Relaxed structures: GaAl2As3

In GaAl2As3, a fraction x of the Ga atoms was replaced by In. Every composition used one cell of 12 atoms with 2 of these sites, and the atoms and the lattice relaxed.

GaAl2As3 (started in I-4m2), relaxed in rev-vdW-DF2 (CP2K):
{"group": "F222", "cell": {"a": 5.742, "b": 5.743, "c": 17.198}, "sites": [["Al", "8g", 0, 0, 0.3332], ["As", "4c", 0.25, 0.25, 0.25], ["As", "8h", 0.25, 0.25, 0.5841], ["Ga", "4a", 0, 0, 0]]}

InGaAl4As6 (C222), relaxed in PBEsol+D3(BJ) (GPAW):
{"group": "C222", "cell": {"a": 5.703, "b": 17.035, "c": 5.704}, "sites": [["Al", "4g", 0, 0.3326, 0], ["Al", "4h", 0, 0.1695, 0.5], ["As", "4k", 0.25, 0.25, 0.2453], ["As", "8l", 0.2403, 0.4122, 0.7384], ["Ga", "2c", 0, 0.5, 0.5], ["In", "2a", 0, 0, 0]]}

InGaAl4As6 (C222), relaxed in rev-vdW-DF2 (CP2K):
{"group": "C222", "cell": {"a": 5.814, "b": 17.39, "c": 5.814}, "sites": [["Al", "4g", 0, 0.3324, 0], ["Al", "4h", 0, 0.1695, 0.5], ["As", "4k", 0.25, 0.25, 0.2453], ["As", "8l", 0.2394, 0.4117, 0.7379], ["Ga", "2c", 0, 0.5, 0.5], ["In", "2a", 0, 0, 0]]}

InAl2As3 (I-4m2), relaxed in PBEsol+D3(BJ) (GPAW):
{"group": "I-4m2", "cell": {"a": 4.071, "c": 17.266}, "sites": [["Al", "4e", 0, 0, 0.3296], ["As", "2c", 0, 0.5, 0.25], ["As", "4f", 0, 0.5, 0.592], ["In", "2a", 0, 0, 0]]}
